Mg3PdAu (Cmcm)

The starting structure is a calculated one from the Alexandria database (agm005827044).

How was it computed?
Structure relaxed by r2SCAN in the program VASP. Relaxed separately: PBEsol (VASP) and the machine-learned potential PET-OMat-S.

Computing times, on virtual CPUs of a shared Intel Xeon server
Method | k-points | One run
r2SCAN (VASP) | 7×7×7 | not given
r2SCAN (GPAW) | 7×7×7 | 11 min on 8 CPUs
PBEsol (VASP) | 7×7×7 | not given
TM (VASP) | 7×7×7 | not given
r2SCAN+rVV10 (VASP) | 7×7×7 | not given
HSE06 (VASP) | 6×6×6 | not given
PET-OMat-S | n/a | under 1 s on 1 CPU
One run is the wall time to compute the 10-atom cell from scratch, at fixed geometry with those k-points, plus any analysis of its bands, orbitals and charges, which differs between methods. HSE06 (VASP) takes its exact exchange from every second k-point along each axis.

The density of states is a broadened average over interpolated bands, and can be 20% or more from the value at the Fermi level itself.

Where are the atoms?
The crystal is orthorhombic (Cmcm). Its primitive cell in extended XYZ format, in Å:
10
Lattice="2.3396 -7.9328 0 2.3396 7.9328 0 0 0 4.6833" pbc="T T T"
Mg 2.34 -6.975 3.512
Mg 2.34 6.975 1.171
Mg 2.34 -3.975 3.512
Mg 2.34 3.975 1.171
Mg 2.34 -0.995 3.512
Mg 2.34 0.995 1.171
Pd 2.34 5.56 3.512
Pd 2.34 -5.56 1.171
Au 2.34 2.425 3.512
Au 2.34 -2.425 1.171

What is known of its stability?
At 0 K, PBEsol finds no imaginary vibration at the zone centre.

What does the calculation predict?
Property | r2SCAN | PBEsol | PET-OMat-S
Formation energy (eV/atom) | −0.570 | −0.545 | −0.559
Volume per atom (Å³) | 17.38 | 17.25 | 17.89
Bulk modulus (GPa) | n/a | 74 | 68
Density of states at E_F (states/eV per atom) | 0.28 | 0.29 | n/a
Highest phonon at Γ (cm⁻¹) | n/a | 301 | 283

It has no band gap in r2SCAN. It has none in HSE06 either. The force field EAM has no result, as it relaxes the parent to another structure.